Relaxed structures: YNiP

In YNiP, one Ni atom in 12 was replaced by Fe or Co. All runs used one cell of 36 atoms, in which the atoms and the lattice relaxed.

YNiP (P63/mmc), relaxed in r2SCAN:
{"group": "P6_3/mmc", "cell": {"a": 3.871, "c": 15.581}, "sites": [["Ni", "4f", "1/3", "2/3", 0.1279], ["P", "4f", "1/3", "2/3", 0.6233], ["Y", "2a", 0, 0, 0], ["Y", "2b", 0, 0, 0.25]]}

YNiP (P63/mmc), relaxed in PBEsol:
{"group": "P6_3/mmc", "cell": {"a": 3.854, "c": 15.316}, "sites": [["Ni", "4f", "1/3", "2/3", 0.1278], ["P", "4f", "1/3", "2/3", 0.6233], ["Y", "2a", 0, 0, 0], ["Y", "2b", 0, 0, 0.25]]}

YNiP (P63/mmc), relaxed in HSE06:
{"group": "P6_3/mmc", "cell": {"a": 3.905, "c": 15.151}, "sites": [["Ni", "4f", "1/3", "2/3", 0.1282], ["P", "4f", "1/3", "2/3", 0.6228], ["Y", "2a", 0, 0, 0], ["Y", "2b", 0, 0, 0.25]]}

Fe substituting for Ni in YNiP (P63/mmc), 1 in 12, spin-polarized, relaxed in r2SCAN:
{"group": "P31m", "cell": {"a": 6.702, "c": 15.682}, "sites": [["Fe", "1a", 0, 0, 0.8737], ["Ni", "1a", 0, 0, 0.627], ["Ni", "2b", "1/3", "2/3", 0.6267], ["Ni", "2b", "1/3", "2/3", 0.8723], ["Ni", "3c", 0, 0.6667, 0.1286], ["Ni", "3c", 0, 0.6668, 0.3727], ["P", "1a", 0, 0, 0.1255], ["P", "1a", 0, 0, 0.3768], ["P", "2b", "1/3", "2/3", 0.1243], ["P", "2b", "1/3", "2/3", 0.3766], ["P", "3c", 0, 0.6644, 0.8763], ["P", "3c", 0, "2/3", 0.622], ["Y", "3c", 0, 0.3335, 0.002], ["Y", "3c", 0, 0.3335, 0.4995], ["Y", "3c", 0, 0.3336, 0.2507], ["Y", "3c", 0, 0.3349, 0.7472]]}

Fe substituting for Ni in YNiP (P63/mmc), 1 in 12, spin-polarized, relaxed in PBEsol:
{"group": "P31m", "cell": {"a": 6.665, "c": 15.385}, "sites": [["Fe", "1a", 0, 0, 0.8709], ["Ni", "1a", 0, 0, 0.6269], ["Ni", "2b", "1/3", "2/3", 0.6272], ["Ni", "2b", "1/3", "2/3", 0.8719], ["Ni", "3c", 0, 0.6665, 0.1276], ["Ni", "3c", 0, 0.6666, 0.3728], ["P", "1a", 0, 0, 0.1251], ["P", "1a", 0, 0, 0.3768], ["P", "2b", "1/3", "2/3", 0.1241], ["P", "2b", "1/3", "2/3", 0.3765], ["P", "3c", 0, 0.6658, 0.6228], ["P", "3c", 0, 0.6675, 0.877], ["Y", "3c", 0, 0.3308, 0.7497], ["Y", "3c", 0, 0.3313, 0.0004], ["Y", "3c", 0, 0.3331, 0.5], ["Y", "3c", 0, 0.3334, 0.2502]]}

Fe substituting for Ni in YNiP (P63/mmc), 1 in 12, spin-polarized, relaxed in HSE06:
{"group": "P31m", "cell": {"a": 6.762, "c": 15.318}, "sites": [["Fe", "1a", 0, 0, 0.8733], ["Ni", "1a", 0, 0, 0.6278], ["Ni", "2b", "1/3", "2/3", 0.6271], ["Ni", "2b", "1/3", "2/3", 0.8715], ["Ni", "3c", 0, 0.6669, 0.3725], ["Ni", "3c", 0, 0.667, 0.1295], ["P", "1a", 0, 0, 0.1257], ["P", "1a", 0, 0, 0.3769], ["P", "2b", "1/3", "2/3", 0.1249], ["P", "2b", "1/3", "2/3", 0.3767], ["P", "3c", 0, 0.6626, 0.8768], ["P", "3c", 0, 0.6675, 0.6205], ["Y", "3c", 0, 0.3337, 0.2514], ["Y", "3c", 0, 0.334, 0.4989], ["Y", "3c", 0, 0.3369, 0.0044], ["Y", "3c", 0, 0.3383, 0.7446]]}

Co substituting for Ni in YNiP (P63/mmc), 1 in 12, relaxed in r2SCAN:
{"group": "P31m", "cell": {"a": 6.697, "c": 15.611}, "sites": [["Co", "1a", 0, 0, 0.8708], ["Ni", "1a", 0, 0, 0.627], ["Ni", "2b", "1/3", "2/3", 0.6276], ["Ni", "2b", "1/3", "2/3", 0.8716], ["Ni", "3c", 0, 0.6666, 0.1278], ["Ni", "3c", 0, 0.6667, 0.3726], ["P", "1a", 0, 0, 0.1242], ["P", "1a", 0, 0, 0.3768], ["P", "2b", "1/3", "2/3", 0.1236], ["P", "2b", "1/3", "2/3", 0.3766], ["P", "3c", 0, 0.6661, 0.6231], ["P", "3c", 0, 0.6689, 0.8771], ["Y", "3c", 0, 0.331, 0.7504], ["Y", "3c", 0, 0.332, 0.9999], ["Y", "3c", 0, 0.3332, 0.5001], ["Y", "3c", 0, 0.3333, 0.2499]]}

Co substituting for Ni in YNiP (P63/mmc), 1 in 12, relaxed in PBEsol:
{"group": "P31m", "cell": {"a": 6.667, "c": 15.349}, "sites": [["Co", "1a", 0, 0, 0.8707], ["Ni", "1a", 0, 0, 0.6271], ["Ni", "2b", "1/3", "2/3", 0.6277], ["Ni", "2b", "1/3", "2/3", 0.8717], ["Ni", "3c", 0, 0.6666, 0.1274], ["Ni", "3c", 0, 0.6666, 0.3726], ["P", "1a", 0, 0, 0.1244], ["P", "1a", 0, 0, 0.3768], ["P", "2b", "1/3", "2/3", 0.1237], ["P", "2b", "1/3", "2/3", 0.3765], ["P", "3c", 0, 0.6661, 0.6232], ["P", "3c", 0, 0.6686, 0.8771], ["Y", "3c", 0, 0.331, 0.7505], ["Y", "3c", 0, 0.3318, 0.9998], ["Y", "3c", 0, 0.3333, 0.5001], ["Y", "3c", 0, 0.3333, 0.2499]]}

Co substituting for Ni in YNiP (P63/mmc), 1 in 12, relaxed in HSE06:
{"group": "P31m", "cell": {"a": 6.76, "c": 15.147}, "sites": [["Co", "1a", 0, 0, 0.8695], ["Ni", "1a", 0, 0, 0.6279], ["Ni", "2b", "1/3", "2/3", 0.6285], ["Ni", "2b", "1/3", "2/3", 0.8714], ["Ni", "3c", 0, 0.6665, 0.1277], ["Ni", "3c", 0, 0.6667, 0.3722], ["P", "1a", 0, 0, 0.1242], ["P", "1a", 0, 0, 0.3774], ["P", "2b", "1/3", "2/3", 0.1233], ["P", "2b", "1/3", "2/3", 0.377], ["P", "3c", 0, 0.6656, 0.6225], ["P", "3c", 0, 0.6692, 0.8773], ["Y", "3c", 0, 0.3295, 0.7509], ["Y", "3c", 0, 0.3317, 0.9993], ["Y", "3c", 0, 0.3329, 0.5004], ["Y", "3c", 0, 0.3333, 0.25]]}
